Relaxed structures: SiGe

In SiGe, one Si atom in 16 (site 2 of 4) was replaced by B, Ga or In. All runs used one cell of 32 atoms, in which the atoms and the lattice relaxed.

SiGe (P3m1), relaxed in PBE (VASP):
{"group": "P3m1", "cell": {"a": 3.952, "c": 12.94}, "sites": [["Ge", "1a", 0, 0, 0.5944], ["Ge", "1b", "1/3", "2/3", 0.1521], ["Ge", "1b", "1/3", "2/3", 0.3456], ["Ge", "1c", "2/3", "1/3", 0.8454], ["Si", "1a", 0, 0, 0.09], ["Si", "1a", 0, 0, 0.4075], ["Si", "1a", 0, 0, 0.9081], ["Si", "1c", "2/3", "1/3", 0.657]]}

B substituting for Si (site 2 of 4) in SiGe (P3m1), 1 in 16, relaxed in PBE (VASP):
{"group": "P3m1", "cell": {"a": 7.825, "c": 12.861}, "sites": [["B", "1a", 0, 0, 0.9093], ["Ge", "1a", 0, 0, 0.5932], ["Ge", "1b", "1/3", "2/3", 0.848], ["Ge", "1c", "2/3", "1/3", 0.1517], ["Ge", "1c", "2/3", "1/3", 0.3447], ["Ge", "3d", 0.163, 0.326, 0.1485], ["Ge", "3d", 0.166, 0.3321, 0.3426], ["Ge", "3d", 0.3028, 0.1514, 0.8522], ["Ge", "3d", 0.5007, 0.0013, 0.5966], ["Si", "1a", 0, 0, 0.0688], ["Si", "1a", 0, 0, 0.4074], ["Si", "1b", "1/3", "2/3", 0.6598], ["Si", "3d", 0.0003, 0.5002, 0.4084], ["Si", "3d", 0.0016, 0.5008, 0.0884], ["Si", "3d", 0.3298, 0.1649, 0.6624], ["Si", "3d", 0.5023, 0.0046, 0.9066]]}

Ga substituting for Si (site 2 of 4) in SiGe (P3m1), 1 in 16, relaxed in PBE (VASP):
{"group": "P3m1", "cell": {"a": 7.908, "c": 13.003}, "sites": [["Ga", "1a", 0, 0, 0.9107], ["Ge", "1a", 0, 0, 0.5947], ["Ge", "1b", "1/3", "2/3", 0.845], ["Ge", "1c", "2/3", "1/3", 0.1518], ["Ge", "1c", "2/3", "1/3", 0.3451], ["Ge", "3d", 0, 0.5, 0.5934], ["Ge", "3d", 0.1667, 0.3333, 0.1537], ["Ge", "3d", 0.1672, 0.3344, 0.3459], ["Ge", "3d", 0.335, 0.1675, 0.8434], ["Si", "1a", 0, 0, 0.0934], ["Si", "1a", 0, 0, 0.408], ["Si", "1b", "1/3", "2/3", 0.657], ["Si", "3d", 0.0001, 0.5, 0.4078], ["Si", "3d", 0.0004, 0.5002, 0.0893], ["Si", "3d", 0.3355, 0.1678, 0.6573], ["Si", "3d", 0.5011, 0.0022, 0.9073]]}

In substituting for Si (site 2 of 4) in SiGe (P3m1), 1 in 16, spin-polarized, relaxed in PBE (VASP):
{"group": "P3m1", "cell": {"a": 7.939, "c": 13.082}, "sites": [["Ge", "1a", 0, 0, 0.595], ["Ge", "1b", "1/3", "2/3", 0.8438], ["Ge", "1c", "2/3", "1/3", 0.1522], ["Ge", "1c", "2/3", "1/3", 0.3453], ["Ge", "3d", 0.0006, 0.5003, 0.5921], ["Ge", "3d", 0.1679, 0.3357, 0.3471], ["Ge", "3d", 0.1681, 0.3361, 0.1559], ["Ge", "3d", 0.3497, 0.1748, 0.839], ["In", "1a", 0, 0, 0.9123], ["Si", "1a", 0, 0, 0.1043], ["Si", "1a", 0, 0, 0.408], ["Si", "1b", "1/3", "2/3", 0.656], ["Si", "3d", 0.0001, 0.5, 0.4078], ["Si", "3d", 0.3375, 0.1688, 0.6549], ["Si", "3d", 0.5, 0.0001, 0.0898], ["Si", "3d", 0.5005, 0.001, 0.9077]]}
